TiIrCoIn (F-43m)

This crystal was derived from ScIrCoIn (F-43m) by replacing Sc by Ti.

Method
We optimised the atoms and lattice with plane-wave r2SCAN in our DFT code, keeping the symmetry. For comparison we relaxed it with the hybrid HSE06 (our DFT code) and PBEsol (our DFT code).

Computing times, on virtual CPUs of a shared AMD EPYC server
Method | k-points | One run
r2SCAN (our DFT code) | 11×11×11 | 58 s on 1 CPU
PBEsol (our DFT code) | 11×11×11 | 36 s on 1 CPU
r2SCAN (our DFT code, second run) | 11×11×11 | 38 s on 1 CPU
OFR2 (VASP) | 11×11×11 | not given
HSE06 (our DFT code) | 9×9×9 | 48 s on 8 CPUs
RPA@PBEsol (VASP) | n/a | not given
PBEsol+DMFT (w2dynamics) | 16×16×16 | not given
One run is the wall time to compute the 4-atom cell from scratch, at fixed geometry with those k-points, plus any analysis of its bands, orbitals and charges, which differs between methods. The RPA's time for a cell covers about twenty starts of its program, on the primitive cell and several k-meshes, which count as one run. DMFT's k-points and times are for primitive cells, which can have fewer atoms, and one run covers its bands and all the iterations of its loop.

r2SCAN tends to overstate a metal's moments. HSE06 tends to make a metal's bands too wide and its moments too large, so a GGA is often nearer to measurement. The density of states is a broadened average over interpolated bands, and can be 20% or more from the value at the Fermi level itself. The spins were started parallel, and another order may lie lower.

Structure
{"space_group": "F-43m (No. 216)", "abc_angstrom": [6.228, 6.228, 6.228], "angles": [90, 90, 90], "sites": [["Ti", "4a", 0, 0, 0], ["Co", "4c", 0.25, 0.25, 0.25], ["In", "4b", 0, 0, 0.5], ["Ir", "4d", 0.25, 0.25, 0.75]]}

Stability
At 0 K, r2SCAN finds no imaginary vibration at the zone centre, though the machine-learned potential SevenNet-l3i5 finds it unstable, with imaginary vibration in a supercell of 32 atoms (down to 42i cm⁻¹). The RPA's numerical error is about 5 meV per atom in a crystal with a clear gap and 15 in one without (40 in a magnetic metal), or at times three times that, so it doesn't resolve smaller differences. Its formation energies count from magnetic elements whose own energies can be 0.1 to 0.2 eV per atom off. In RPA@PBEsol (VASP), at the r2SCAN geometry and so with some strain energy, this crystal's formation energy from the elements is −0.443 eV/atom.

Properties
Property | r2SCAN | HSE06 | PBEsol
Formation energy (eV/atom) | −0.502 | −0.649 | −0.403
Spin moment per atom (μB) | 0.26 | 0.25 | 0.25
Volume per atom (Å³) | 15.10 | 15.25 | 14.69
Bulk modulus (GPa) | n/a | n/a | 200
Density of states at E_F (states/eV per atom) | 0.36 | 0.26 | 0.42
Shear modulus (GPa) | n/a | n/a | 64

It has no band gap in r2SCAN. It has none in HSE06 either. The machine-learned potential SevenNet-l3i5 disagrees on the shear modulus, giving 5 GPa. Dynamical mean-field theory (PBEsol+DMFT in w2dynamics; U = 7.3 eV and J = 0.88 eV on Co d; U = 3.7 eV and J = 0.57 eV on Ti d) describes the paramagnet at 600 K. Such results depend on U and J. The paramagnet is a metal whose quasiparticles are damped, so its mass enhancement is rough. It has a mass enhancement of 2.6 and unscreened d moments of up to 0.8 μB.